Relaxed structures: Mg6RhAg

In Mg6RhAg, every Rh atom was replaced by Cu, Pt or Au. Each began in the structure of Mg6RhAg, and the atoms and the lattice relaxed within its symmetry.

Mg6RhAg (I4/mmm), relaxed in BLYP (VASP):
{"group": "I4/mmm", "cell": {"a": 4.666, "c": 14.845}, "sites": [["Ag", "2b", 0, 0, 0.5], ["Mg", "4e", 0, 0, 0.2425], ["Mg", "8g", 0, 0.5, 0.1036], ["Rh", "2a", 0, 0, 0]]}

Mg6RhAg (I4/mmm), relaxed in HISS+SOC (our DFT code):
{"group": "I4/mmm", "cell": {"a": 4.601, "c": 14.626}, "sites": [["Ag", "2b", 0, 0, 0.5], ["Mg", "4e", 0, 0, 0.2424], ["Mg", "8g", 0, 0.5, 0.1035], ["Rh", "2a", 0, 0, 0]]}

Mg6RhAg (I4/mmm), relaxed in HSE06 (our DFT code):
{"group": "I4/mmm", "cell": {"a": 4.601, "c": 14.619}, "sites": [["Ag", "2b", 0, 0, 0.5], ["Mg", "4e", 0, 0, 0.2426], ["Mg", "8g", 0, 0.5, 0.1037], ["Rh", "2a", 0, 0, 0]]}

Mg6CuAg (I4/mmm), relaxed in PBEsol (our DFT code):
{"group": "I4/mmm", "cell": {"a": 4.624, "c": 14.478}, "sites": [["Ag", "2b", 0, 0, 0.5], ["Cu", "2a", 0, 0, 0], ["Mg", "4e", 0, 0, 0.2493], ["Mg", "8g", 0, 0.5, 0.1058]]}

Mg6CuAg (I4/mmm), relaxed in BLYP (VASP):
{"group": "I4/mmm", "cell": {"a": 4.722, "c": 14.746}, "sites": [["Ag", "2b", 0, 0, 0.5], ["Cu", "2a", 0, 0, 0], ["Mg", "4e", 0, 0, 0.2491], ["Mg", "8g", 0, 0.5, 0.1062]]}

Mg6CuAg (I4/mmm), relaxed in HISS+SOC (our DFT code):
{"group": "I4/mmm", "cell": {"a": 4.643, "c": 14.794}, "sites": [["Ag", "2b", 0, 0, 0.5], ["Cu", "2a", 0, 0, 0], ["Mg", "4e", 0, 0, 0.2496], ["Mg", "8g", 0, 0.5, 0.1062]]}

Mg6CuAg (I4/mmm), relaxed in HSE06 (our DFT code):
{"group": "I4/mmm", "cell": {"a": 4.635, "c": 14.818}, "sites": [["Ag", "2b", 0, 0, 0.5], ["Cu", "2a", 0, 0, 0], ["Mg", "4e", 0, 0, 0.2495], ["Mg", "8g", 0, 0.5, 0.1062]]}

Mg6PtAg (I4/mmm), unstable to distortion according to a learned potential, relaxed in PBEsol (our DFT code):
{"group": "I4/mmm", "cell": {"a": 4.67, "c": 14.009}, "sites": [["Ag", "2b", 0, 0, 0.5], ["Mg", "4e", 0, 0, 0.2454], ["Mg", "8g", 0, 0.5, 0.1062], ["Pt", "2a", 0, 0, 0]]}

Mg6PtAg (I4/mmm), unstable to distortion according to a learned potential, relaxed in BLYP (VASP):
{"group": "I4/mmm", "cell": {"a": 4.831, "c": 13.813}, "sites": [["Ag", "2b", 0, 0, 0.5], ["Mg", "4e", 0, 0, 0.2441], ["Mg", "8g", 0, 0.5, 0.1074], ["Pt", "2a", 0, 0, 0]]}

Mg6PtAg (I4/mmm), unstable to distortion according to a learned potential, relaxed in HISS+SOC (our DFT code):
{"group": "I4/mmm", "cell": {"a": 4.712, "c": 13.982}, "sites": [["Ag", "2b", 0, 0, 0.5], ["Mg", "4e", 0, 0, 0.2427], ["Mg", "8g", 0, 0.5, 0.1061], ["Pt", "2a", 0, 0, 0]]}

Mg6PtAg (I4/mmm), unstable to distortion according to a learned potential, relaxed in HSE06 (our DFT code):
{"group": "I4/mmm", "cell": {"a": 4.706, "c": 14.042}, "sites": [["Ag", "2b", 0, 0, 0.5], ["Mg", "4e", 0, 0, 0.2439], ["Mg", "8g", 0, 0.5, 0.1062], ["Pt", "2a", 0, 0, 0]]}

Mg6AuAg (I4/mmm), relaxed in PBEsol (our DFT code):
{"group": "I4/mmm", "cell": {"a": 4.773, "c": 13.822}, "sites": [["Ag", "2b", 0, 0, 0.5], ["Au", "2a", 0, 0, 0], ["Mg", "4e", 0, 0, 0.2496], ["Mg", "8g", 0, 0.5, 0.1093]]}

Mg6AuAg (I4/mmm), relaxed in BLYP (VASP):
{"group": "I4/mmm", "cell": {"a": 4.825, "c": 14.561}, "sites": [["Ag", "2b", 0, 0, 0.5], ["Au", "2a", 0, 0, 0], ["Mg", "4e", 0, 0, 0.2511], ["Mg", "8g", 0, 0.5, 0.1082]]}

Mg6AuAg (I4/mmm), relaxed in HISS+SOC (our DFT code):
{"group": "I4/mmm", "cell": {"a": 4.798, "c": 13.958}, "sites": [["Ag", "2b", 0, 0, 0.5], ["Au", "2a", 0, 0, 0], ["Mg", "4e", 0, 0, 0.2491], ["Mg", "8g", 0, 0.5, 0.1093]]}

Mg6AuAg (I4/mmm), relaxed in HSE06 (our DFT code):
{"group": "I4/mmm", "cell": {"a": 4.805, "c": 13.953}, "sites": [["Ag", "2b", 0, 0, 0.5], ["Au", "2a", 0, 0, 0], ["Mg", "4e", 0, 0, 0.2496], ["Mg", "8g", 0, 0.5, 0.1095]]}
